Relaxed structures: MgCd

Films of MgCd with (110) faces were cut to different thicknesses. Each has the bulk's composition, and bare surfaces. The in-plane lattice was held at the bulk's, and all atoms relaxed.

MgCd (Pmma), relaxed in PBE (Quantum ESPRESSO):
{"group": "Pmma", "cell": {"a": 5.037, "b": 3.3, "c": 5.212}, "sites": [["Cd", "2e", 0.25, 0, 0.8135], ["Mg", "2f", 0.25, 0.5, 0.3116]]}

The (110) surface of MgCd (Pmma), 4.1 Å film, relaxed in PBE (Quantum ESPRESSO):
6
Lattice="6.0222 0 0 0 5.2117 0 0 0 15.748" pbc="T T F"
Cd 2.713 1.301 6.281
Mg 5.714 1.301 6.612
Cd 0.758 3.907 7.874
Mg 3.769 3.907 7.874
Mg 1.825 1.301 9.136
Cd 4.826 1.301 9.467

The (110) surface of MgCd (Pmma), 5.5 Å film, relaxed in PBE (Quantum ESPRESSO):
8
Lattice="6.0222 0 0 0 5.2117 0 0 0 17.1221" pbc="T T F"
Cd 2.669 0.859 7.052
Mg 5.698 0.863 7.138
Cd 1.088 3.472 7.164
Mg 4.071 3.466 7.239
Mg 1.362 1.746 9.883
Cd 4.345 1.74 9.958
Mg 5.757 4.349 9.984
Cd 2.764 4.353 10.071

The (110) surface of MgCd (Pmma), 6.9 Å film, relaxed in PBE (Quantum ESPRESSO):
10
Lattice="6.0222 0 0 0 5.2117 0 0 0 18.4961" pbc="T T F"
Cd 2.778 1.105 6.44
Mg 5.788 1.499 6.489
Cd 0.877 4.148 7.709
Mg 3.861 3.666 7.797
Cd 4.675 0.981 9.248
Mg 1.664 1.625 9.248
Mg 5.489 3.666 10.699
Cd 2.451 4.148 10.787
Mg 3.561 1.499 12.007
Cd 0.55 1.105 12.056

The (110) surface of MgCd (Pmma), 8.2 Å film, relaxed in PBE (Quantum ESPRESSO):
12
Lattice="6.0222 0 0 0 5.2117 0 0 0 19.8701" pbc="T T F"
Cd 2.838 1.273 6.904
Mg 5.836 1.273 6.995
Cd 1.235 3.881 7.271
Mg 4.223 3.879 7.307
Mg 1.42 1.303 9.755
Cd 4.42 1.302 9.759
Cd 2.824 3.91 10.111
Mg 5.824 3.909 10.115
Mg 3.021 1.333 12.563
Cd 6.009 1.331 12.6
Mg 1.408 3.939 12.875
Cd 4.406 3.939 12.966
